Monoclinic PbSn5Te6 from first principles

The starting structure is a calculated one from the Alexandria database (agm006121964).

We optimised the atoms and lattice with plane-wave r2SCAN in our DFT code, keeping the symmetry. For comparison we relaxed it with the hybrid HSE06 (our DFT code) and PBEsol (our DFT code).

Computing times, on virtual CPUs of a shared AMD EPYC server
Method | k-points | One run
r2SCAN (our DFT code) | 4×4×4 | 1.8 min on 1 CPU
r2SCAN (VASP) | 4×4×4 | not given
PBEsol (our DFT code) | 4×4×4 | 66 s on 1 CPU
mBJ (VASP) | 4×4×4 | not given
MS-B86bl (VASP) | 4×4×4 | not given
PBE0 (our DFT code) | 2×2×2 | 76 s on 1 CPU
HSE06 (our DFT code) | 2×2×2 | 81 s on 1 CPU
One run is the wall time to compute the 12-atom cell from scratch, at fixed geometry with those k-points, plus any analysis of its bands, orbitals and charges, which differs between methods. Semilocal runs correct the energies, forces and stresses of PBE0 (our DFT code) and HSE06 (our DFT code) for a coarse k-mesh, and a single run's time leaves them out.

Spin-orbit coupling is left out of the properties listed below, though the crystal holds Pb and Te. The HSE06 k-mesh is coarse, which can put its gap about 0.1 eV off.

The crystal is monoclinic (C2/m). Its primitive cell in POSCAR format:
PbSn5Te6
1.0
3.9201 -6.7853 0.0014
3.9201 6.7853 0.0014
-2.6122 0 7.3935
Sn Te Pb
5 6 1
Direct
0.5 0.5 0.5
0.6668 0.3332 0
0.3332 0.6668 0
0.8346 0.1654 0.5
0.1654 0.8346 0.5
0.2546 0.2546 0.7489
0.7454 0.7454 0.2511
0.9155 0.5774 0.7467
0.0845 0.4226 0.2533
0.4226 0.0845 0.2533
0.5774 0.9155 0.7467
0 0 0

Property | Method and value
Band gap (eV) | r2SCAN gives 0.25, HSE06 gives 0.38, PBEsol gives 0.00
Formation energy (eV/atom) | r2SCAN gives −0.301, HSE06 gives −0.304, PBEsol gives −0.303
Volume per atom (Å³) | r2SCAN gives 32.78, HSE06 gives 32.54, PBEsol gives 31.44
Bulk modulus (GPa) | PBEsol gives 47
Shear modulus (GPa) | PBEsol gives 30

The r2SCAN gap is so narrow that the bands may be crossed or inverted. PBE0 typically makes a semiconductor's gap 0.5 eV too wide. The hybrid PBE0 in our DFT code disagrees on the band gap, giving 0.97 eV.

The polar vibrations of monochalcogenides of Ge, Sn or Pb are sensitive to the pseudopotential, the basis and, with a narrow gap or none, the k-mesh. Under one functional, two programs can differ on them by tens of cm⁻¹, and even on whether the cell is stable, so a difference between methods needn't come from the functional. At 0 K, r2SCAN finds it unstable, with imaginary vibration at the zone centre (down to 45i cm⁻¹), though PBEsol finds no imaginary vibration at the zone centre.